Relaxed structures: B8N7P

The amount of Si in B8N7P was varied, by putting it in place of one B atom (site 6 of 8) in cells of 32 and 16 atoms. In each cell the atoms and the lattice relaxed.

Si substituting for B (site 6 of 8) in B8N7P (Pm), 6.25% Si, relaxed in PBEsol (VASP):
32
Lattice="5.3355 0 0 -2.6677 4.6487 0.0027 0 -3.0828 8.7436" pbc="T T T"
B 1.334 2.347 0.016
P -0.007 0.001 1.649
P 2.675 0.001 1.649
N -1.334 2.335 1.671
N 1.334 2.339 1.678
B -0.001 1.702 2.268
B 2.669 1.702 2.268
B -1.334 3.715 2.362
B 1.334 3.71 2.364
N 1.334 -0.793 3.931
N 4.002 -0.797 3.903
N 0.001 1.593 3.881
N 2.667 1.593 3.881
B -0.015 -1.529 4.41
B 2.682 -1.529 4.41
B 1.334 0.792 4.386
B 4.002 0.773 4.35
N -0.081 -1.491 5.968
N 2.749 -1.491 5.968
N -1.334 0.689 5.964
N 1.334 0.784 5.994
B 4.002 -2.297 6.515
B 0.003 -0.004 6.531
B 2.665 -0.004 6.531
Si -1.334 2.335 6.509
N 4.002 -2.29 8.073
N -0.001 -0.008 8.131
N 2.669 -0.008 8.131
N 1.334 -2.274 8.212
B 0.028 1.548 8.552
B 2.64 1.548 8.552
B 4.002 -0.751 8.718

Si substituting for B (site 6 of 8) in B8N7P (Pm), 12.5% Si, relaxed in PBEsol (VASP):
16
Lattice="-2.6842 0 0 0 -4.7161 -0.021 0 1.6229 8.8595" pbc="T T T"
B -1.342 -2.313 0.027
N -1.342 -2.321 1.701
P 0 0.015 1.673
B 0 -2.98 2.28
B -1.342 -0.934 2.377
N 0 -3.095 3.904
N -1.342 -0.804 3.931
B 0 -1.529 4.429
B -1.342 0.784 4.392
N 0 -1.444 5.987
N -1.342 0.69 5.998
Si -1.342 -2.392 6.63
B 0 0.018 6.584
N 0 0.037 8.242
N -1.342 -2.218 8.346
B 0 -3.089 8.647
